Relaxed structures: GaAlAs2

One point defect at a time was put into GaAlAs2: Ga vacancy; Al-on-Ga antisite; As vacancy (next to 1 Al and 3 Ga). The perfect cell has 28 atoms. Its lattice was held, and the atoms relaxed.

A neutral Al-on-Ga antisite in GaAlAs2 (R3m), 28-atom cell, relaxed in PBEsol (GPAW):
{"group": "R3", "cell": {"a": 10.643, "c": 19.695}, "sites": [["Al", "3a", 0, 0, 0.3568], ["Al", "3a", 0, 0, 0.8575], ["Al", "9b", 0.0477, 0.8095, 0.524], ["Al", "9b", 0.1429, 0.4286, 0.8574], ["As", "3a", 0, 0, 0.232], ["As", "3a", 0, 0, 0.7325], ["As", "9b", 0.0475, 0.81, 0.399], ["As", "9b", 0.0476, 0.8095, 0.8985], ["As", "9b", 0.1427, 0.4285, 0.7325], ["As", "9b", 0.1429, 0.4286, 0.2317], ["Ga", "9b", 0.0475, 0.8095, 0.0237], ["Ga", "9b", 0.143, 0.4286, 0.357]]}
